Trigonal Hf2TeSe3 from first principles

This crystal was modelled from HfSe2 (P-3m1) by replacing 25% of the Se by Te in an ordered pattern. Its cell repeats the parent's along one axis only, so it is a superlattice, whose gap and energy can be far from those of a well-mixed alloy.

PBE+D3(BJ): plane-wave DFT (VASP), gave the structure

Computing times, on virtual CPUs of a shared server
Method | k-points | One run
PBE+D3(BJ) (VASP) | 11×11×3 | 1.8 min on 1 CPU
One run is the wall time to compute the 6-atom cell from scratch, at fixed geometry with those k-points, plus any analysis of its bands, orbitals and charges, which differs between methods.

The density of states is a broadened average over interpolated bands, and can be 20% or more from the value at the Fermi level itself.

Formation energy (eV/atom): PBE+D3(BJ) gives −1.202
Volume per atom (Å³): PBE+D3(BJ) gives 25.25
Density of states within 0.4 eV of E_F (states/eV per atom): PBE+D3(BJ) gives 0.18

It has no band gap in PBE+D3(BJ).

The crystal is trigonal (P3m1). Its primitive cell in extended XYZ format, in Å:
6
Lattice="3.7419 0 0 -1.8709 3.2406 0 0 0 12.4938" pbc="T T T"
Te 1.871 1.08 4.527
Se 1.871 1.08 10.862
Se 0 2.16 1.519
Se 0 2.16 7.956
Hf 0 0 12.436
Hf 0 0 6.428